Relaxed structures: CsKZnSn

One point defect at a time was put into CsKZnSn: Cs-on-K antisite; Cs vacancy. The perfect cell has 32 atoms. Its lattice was held, and the atoms relaxed.

CsKZnSn (Amm2), relaxed in PBEsol:
{"group": "Amm2", "cell": {"a": 6.634, "b": 11.399, "c": 8.152}, "sites": [["Cs", "4d", 0, 0.1676, 0.0045], ["K", "4e", 0.5, 0.1654, 0.3189], ["Sn", "2a", 0, 0, 0.4132], ["Sn", "2b", 0.5, 0, 0.8955], ["Zn", "4c", 0.2478, 0, 0.655]]}

CsKZnSn (Amm2), relaxed in r2SCAN+D3(BJ):
{"group": "Amm2", "cell": {"a": 6.697, "b": 11.461, "c": 8.17}, "sites": [["Cs", "4d", 0, 0.1678, 0.0053], ["K", "4e", 0.5, 0.1646, 0.3178], ["Sn", "2a", 0, 0, 0.4164], ["Sn", "2b", 0.5, 0, 0.8932], ["Zn", "4c", 0.2487, 0, 0.6548]]}

A neutral Cs-on-K antisite in CsKZnSn (Amm2), 32-atom cell, relaxed in r2SCAN:
32
Lattice="6.7645 0 -8.2537 6.7645 0 8.2537 0 -11.582 0" pbc="T T T"
Cs 6.76 -2.007 -8.17
Sn 6.611 -11.552 -4.807
Cs 6.782 -7.689 -4.115
Cs 6.717 -3.814 -4.037
Zn 8.338 -0.047 -2.909
Zn 4.983 -0.076 -2.825
K 3.382 -7.739 -1.559
K 3.382 -3.904 -1.454
K 10.147 -3.873 -1.52
K 10.147 -7.633 -1.406
Sn 10.147 -0.016 -1.061
Sn 3.382 -0.087 -0.812
Sn 6.675 -5.869 -0.651
Cs 6.793 -9.728 -0.019
Cs 13.501 -9.728 -0.019
Cs 6.769 -2.007 0.083
Zn 8.401 -5.811 1.251
Zn 11.893 -5.811 1.251
Zn 1.73 -5.709 1.328
Zn 5.035 -5.709 1.328
K 10.147 -9.677 2.612
Cs 3.382 -9.566 2.616
K 10.147 -1.905 2.594
K 3.382 -1.833 2.683
Sn 10.147 -5.789 3.152
Sn 3.382 -5.522 3.303
Sn 6.918 -11.552 3.447
Cs 6.747 -7.689 4.138
Cs 6.813 -3.814 4.216
Zn 5.191 -0.047 5.345
Zn 8.546 -0.076 5.429
Sn 6.854 -5.869 7.603

A neutral Cs-on-K antisite in CsKZnSn (Amm2), 32-atom cell, relaxed in PBEsol:
32
Lattice="6.6343 0 -8.1518 6.6343 0 8.1518 0 -11.3987 0" pbc="T T T"
Cs 6.636 -1.974 -8.075
Sn 6.501 -11.365 -4.792
Cs 6.649 -7.573 -4.063
Cs 6.596 -3.748 -3.995
Zn 8.178 -0.045 -2.855
Zn 4.894 -0.074 -2.795
K 3.317 -7.631 -1.533
K 3.317 -3.828 -1.458
K 9.951 -3.798 -1.496
K 9.951 -7.533 -1.415
Sn 9.951 -0.01 -0.981
Sn 3.317 -0.071 -0.767
Sn 6.565 -5.767 -0.686
Cs 6.658 -9.56 -0.017
Cs 13.245 -9.56 -0.017
Cs 6.633 -1.974 0.077
Zn 8.246 -5.716 1.252
Zn 11.657 -5.716 1.252
Zn 1.689 -5.631 1.307
Zn 4.946 -5.631 1.307
K 9.951 -9.5 2.57
Cs 3.317 -9.424 2.589
K 9.951 -1.889 2.554
K 3.317 -1.836 2.637
Sn 9.951 -5.691 3.183
Sn 3.317 -5.465 3.298
Sn 6.768 -11.365 3.36
Cs 6.619 -7.573 4.088
Cs 6.673 -3.748 4.156
Zn 5.09 -0.045 5.297
Zn 8.374 -0.074 5.357
Sn 6.704 -5.767 7.466

A neutral Cs-on-K antisite in CsKZnSn (Amm2), 32-atom cell, relaxed in r2SCAN+D3(BJ):
32
Lattice="6.6967 0 -8.1704 6.6967 0 8.1704 0 -11.4607 0" pbc="T T T"
Cs 6.693 -1.995 -8.082
Sn 6.547 -11.428 -4.775
Cs 6.718 -7.614 -4.071
Cs 6.647 -3.764 -3.986
Zn 8.254 -0.046 -2.87
Zn 4.927 -0.076 -2.798
K 3.348 -7.679 -1.568
K 3.348 -3.865 -1.468
K 10.045 -3.827 -1.497
K 10.045 -7.561 -1.419
Sn 10.045 -0.014 -1.015
Sn 3.348 -0.096 -0.78
Sn 6.605 -5.811 -0.658
Cs 6.719 -9.62 -0.014
Cs 13.371 -9.62 -0.014
Cs 6.701 -1.995 0.089
Zn 8.318 -5.753 1.244
Zn 11.772 -5.753 1.244
Zn 1.72 -5.647 1.32
Zn 4.977 -5.647 1.32
K 10.045 -1.888 2.547
K 10.045 -9.563 2.551
Cs 3.348 -9.451 2.581
K 3.348 -1.813 2.648
Sn 10.045 -5.725 3.151
Sn 3.348 -5.46 3.304
Sn 6.846 -11.428 3.395
Cs 6.676 -7.614 4.099
Cs 6.746 -3.764 4.184
Zn 5.139 -0.046 5.3
Zn 8.466 -0.076 5.372
Sn 6.788 -5.811 7.512

A neutral Cs vacancy in CsKZnSn (Amm2), 32-atom cell, spin-polarized, relaxed in r2SCAN:
31
Lattice="6.7645 0 -8.2537 6.7645 0 8.2537 0 -11.582 0" pbc="T T T"
Cs 6.765 -9.626 -8.198
Cs 6.765 -1.94 -8.162
Sn 6.765 -0.001 -4.755
Cs 6.765 -7.734 -4.096
Cs 6.765 -3.834 -4.054
Zn 5.098 -0.039 -2.798
Zn 8.431 -0.039 -2.798
K 3.017 -3.832 -1.795
K 10.512 -3.832 -1.795
K 3.354 -7.684 -1.475
K 10.175 -7.684 -1.475
Sn 3.428 -0.018 -0.831
Sn 10.101 -0.018 -0.831
Sn 6.765 -5.829 -0.683
Cs 6.765 -9.658 0.116
Cs 6.765 -2.041 0.127
Zn 1.602 -5.753 1.221
Zn 11.927 -5.753 1.221
Zn 5.013 -5.739 1.214
Zn 8.516 -5.739 1.214
K 3.404 -9.788 2.709
K 10.125 -9.788 2.709
K 3.677 -2.085 2.698
K 9.852 -2.085 2.698
Sn 3.31 -5.858 3.138
Sn 10.219 -5.858 3.138
Sn 6.765 -11.49 3.595
Cs 6.765 -7.242 4.046
Zn 5.049 -11.553 5.501
Zn 8.48 -11.553 5.501
Sn 6.765 -5.786 7.487

A neutral Cs vacancy in CsKZnSn (Amm2), 32-atom cell, spin-polarized, relaxed in PBEsol:
31
Lattice="6.6343 0 -8.1518 6.6343 0 8.1518 0 -11.3987 0" pbc="T T T"
Cs 6.634 -9.474 -8.102
Cs 6.634 -1.922 -8.08
Sn 6.634 -0.011 -4.739
Cs 6.634 -7.623 -4.04
Cs 6.634 -3.773 -4.014
Zn 4.996 -0.037 -2.761
Zn 8.272 -0.037 -2.761
K 3.021 -3.78 -1.737
K 10.248 -3.78 -1.737
K 3.289 -7.587 -1.479
K 9.98 -7.587 -1.479
Sn 3.359 -0.022 -0.773
Sn 9.909 -0.022 -0.773
Sn 6.634 -5.722 -0.718
Cs 6.634 -9.494 0.106
Cs 6.634 -1.995 0.11
Zn 4.912 -5.657 1.197
Zn 8.356 -5.657 1.197
Zn 1.569 -5.648 1.215
Zn 11.699 -5.648 1.215
K 3.346 -9.604 2.66
K 9.923 -9.604 2.66
K 3.599 -2.065 2.675
K 9.67 -2.065 2.675
Sn 3.241 -5.772 3.151
Sn 10.027 -5.772 3.151
Sn 6.634 -11.273 3.504
Cs 6.634 -7.115 3.985
Zn 4.952 -11.366 5.432
Zn 8.317 -11.366 5.432
Sn 6.634 -5.71 7.356

A neutral Cs vacancy in CsKZnSn (Amm2), 32-atom cell, spin-polarized, relaxed in r2SCAN+D3(BJ):
31
Lattice="6.6967 0 -8.1704 6.6967 0 8.1704 0 -11.4607 0" pbc="T T T"
Cs 6.697 -9.512 -8.114
Cs 6.697 -1.919 -8.085
Sn 6.697 -0.01 -4.726
Cs 6.697 -7.668 -4.053
Cs 6.697 -3.794 -4.007
Zn 5.049 -0.038 -2.761
Zn 8.344 -0.038 -2.761
K 2.97 -3.762 -1.813
K 10.423 -3.762 -1.813
K 3.33 -7.594 -1.473
K 10.064 -7.594 -1.473
Sn 3.397 -0.004 -0.79
Sn 9.996 -0.004 -0.79
Sn 6.697 -5.766 -0.693
Cs 6.697 -9.544 0.139
Cs 6.697 -2.028 0.143
Zn 1.597 -5.685 1.211
Zn 4.967 -5.673 1.214
Zn 8.427 -5.673 1.214
Zn 11.796 -5.685 1.211
K 3.619 -2.062 2.639
K 9.774 -2.062 2.639
K 3.366 -9.681 2.672
K 10.027 -9.681 2.672
Sn 3.282 -5.804 3.139
Sn 10.111 -5.804 3.139
Sn 6.697 -11.417 3.547
Cs 6.697 -7.239 4.014
Zn 4.992 -11.442 5.449
Zn 8.401 -11.442 5.449
Sn 6.697 -5.715 7.396
